Relaxed structures: Ga6Se7

Hydrostatic pressure was applied to Ga6Se7. The atoms and the lattice relaxed at each pressure.

Ga6Se7 (P21/m), at 2 GPa, relaxed in PBEsol (GPAW):
{"group": "P2_1/m", "cell": {"a": 8.684, "b": 3.797, "c": 16.282, "beta": 99.73}, "sites": [["Ga", "2e", 0.0139, 0.75, 0.6042], ["Ga", "2e", 0.0676, 0.75, 0.1276], ["Ga", "2e", 0.1781, 0.25, 0.8158], ["Ga", "2e", 0.3293, 0.75, 0.4646], ["Ga", "2e", 0.3508, 0.25, 0.0471], ["Ga", "2e", 0.4732, 0.75, 0.2701], ["Se", "2e", 0.1237, 0.75, 0.3374], ["Se", "2e", 0.1609, 0.75, 0.9922], ["Se", "2e", 0.1722, 0.25, 0.5337], ["Se", "2e", 0.2421, 0.75, 0.7287], ["Se", "2e", 0.2456, 0.25, 0.1842], ["Se", "2e", 0.4455, 0.25, 0.9053], ["Se", "2e", 0.4754, 0.25, 0.404]]}

Ga6Se7 (P21/m), at 2 GPa, relaxed in LDA (CP2K):
{"group": "P2_1/m", "cell": {"a": 8.635, "b": 3.771, "c": 16.212, "beta": 99.69}, "sites": [["Ga", "2e", 0.0146, 0.75, 0.6033], ["Ga", "2e", 0.0711, 0.75, 0.1305], ["Ga", "2e", 0.1771, 0.25, 0.8171], ["Ga", "2e", 0.3302, 0.75, 0.4643], ["Ga", "2e", 0.3514, 0.25, 0.0484], ["Ga", "2e", 0.4796, 0.75, 0.2709], ["Se", "2e", 0.1237, 0.75, 0.3392], ["Se", "2e", 0.1616, 0.75, 0.9952], ["Se", "2e", 0.1727, 0.25, 0.5341], ["Se", "2e", 0.2389, 0.75, 0.73], ["Se", "2e", 0.2479, 0.25, 0.186], ["Se", "2e", 0.4434, 0.25, 0.9057], ["Se", "2e", 0.4768, 0.25, 0.4043]]}

Ga6Se7 (P21/m), at 4 GPa, relaxed in PBEsol (GPAW):
{"group": "P2_1/m", "cell": {"a": 8.603, "b": 3.764, "c": 16.075, "beta": 100.03}, "sites": [["Ga", "2e", 0.0143, 0.75, 0.6055], ["Ga", "2e", 0.0619, 0.75, 0.1235], ["Ga", "2e", 0.1765, 0.25, 0.8129], ["Ga", "2e", 0.3275, 0.75, 0.4647], ["Ga", "2e", 0.3522, 0.25, 0.0468], ["Ga", "2e", 0.4672, 0.75, 0.2688], ["Se", "2e", 0.1217, 0.75, 0.334], ["Se", "2e", 0.1599, 0.75, 0.988], ["Se", "2e", 0.1735, 0.25, 0.5339], ["Se", "2e", 0.2424, 0.25, 0.1831], ["Se", "2e", 0.2488, 0.75, 0.7274], ["Se", "2e", 0.4469, 0.25, 0.9038], ["Se", "2e", 0.4732, 0.25, 0.4025]]}

Ga6Se7 (P21/m), at 4 GPa, relaxed in LDA (CP2K):
{"group": "P2_1/m", "cell": {"a": 8.557, "b": 3.74, "c": 15.999, "beta": 99.9}, "sites": [["Ga", "2e", 0.0146, 0.75, 0.6049], ["Ga", "2e", 0.0635, 0.75, 0.1254], ["Ga", "2e", 0.1768, 0.25, 0.8141], ["Ga", "2e", 0.3281, 0.75, 0.4647], ["Ga", "2e", 0.3523, 0.25, 0.0477], ["Ga", "2e", 0.4701, 0.75, 0.2692], ["Se", "2e", 0.122, 0.75, 0.3356], ["Se", "2e", 0.1605, 0.75, 0.9905], ["Se", "2e", 0.1735, 0.25, 0.534], ["Se", "2e", 0.2431, 0.25, 0.1842], ["Se", "2e", 0.246, 0.75, 0.7284], ["Se", "2e", 0.4456, 0.25, 0.9043], ["Se", "2e", 0.4744, 0.25, 0.4029]]}

Ga6Se7 (P21/m), at 8 GPa, relaxed in PBEsol (GPAW) (doubtful):
{"group": "P2_1/m", "cell": {"a": 8.458, "b": 3.712, "c": 15.789, "beta": 100.6}, "sites": [["Ga", "2e", 0.0152, 0.75, 0.6055], ["Ga", "2e", 0.0562, 0.75, 0.1177], ["Ga", "2e", 0.1697, 0.25, 0.8081], ["Ga", "2e", 0.3267, 0.75, 0.4649], ["Ga", "2e", 0.3555, 0.25, 0.0474], ["Ga", "2e", 0.464, 0.75, 0.267], ["Se", "2e", 0.1187, 0.75, 0.3304], ["Se", "2e", 0.1598, 0.75, 0.9827], ["Se", "2e", 0.1771, 0.25, 0.5358], ["Se", "2e", 0.2401, 0.25, 0.1828], ["Se", "2e", 0.2571, 0.75, 0.7262], ["Se", "2e", 0.4463, 0.25, 0.9019], ["Se", "2e", 0.4702, 0.25, 0.4001]]}

Ga6Se7 (P21/m), at 8 GPa, relaxed in SCAN (GPAW):
{"group": "P2_1/m", "cell": {"a": 8.541, "b": 3.729, "c": 15.963, "beta": 99.99}, "sites": [["Ga", "2e", 0.0142, 0.75, 0.6048], ["Ga", "2e", 0.0684, 0.75, 0.1279], ["Ga", "2e", 0.1752, 0.25, 0.8161], ["Ga", "2e", 0.3294, 0.75, 0.465], ["Ga", "2e", 0.3523, 0.25, 0.0478], ["Ga", "2e", 0.4765, 0.75, 0.2706], ["Se", "2e", 0.1239, 0.75, 0.3371], ["Se", "2e", 0.1612, 0.75, 0.9919], ["Se", "2e", 0.1734, 0.25, 0.5346], ["Se", "2e", 0.2409, 0.75, 0.7293], ["Se", "2e", 0.2472, 0.25, 0.1851], ["Se", "2e", 0.444, 0.25, 0.9048], ["Se", "2e", 0.4746, 0.25, 0.4032]]}

Ga6Se7 (P21/m), at 8 GPa, relaxed in LDA (CP2K):
{"group": "P2_1/m", "cell": {"a": 8.415, "b": 3.691, "c": 15.707, "beta": 100.41}, "sites": [["Ga", "2e", 0.0156, 0.75, 0.6053], ["Ga", "2e", 0.0557, 0.75, 0.1189], ["Ga", "2e", 0.1714, 0.25, 0.8091], ["Ga", "2e", 0.327, 0.75, 0.4647], ["Ga", "2e", 0.3554, 0.25, 0.0477], ["Ga", "2e", 0.4631, 0.75, 0.2671], ["Se", "2e", 0.1189, 0.75, 0.3317], ["Se", "2e", 0.1599, 0.75, 0.9847], ["Se", "2e", 0.1767, 0.25, 0.5353], ["Se", "2e", 0.2394, 0.25, 0.1829], ["Se", "2e", 0.2548, 0.75, 0.7269], ["Se", "2e", 0.4459, 0.25, 0.9023], ["Se", "2e", 0.4717, 0.25, 0.4006]]}
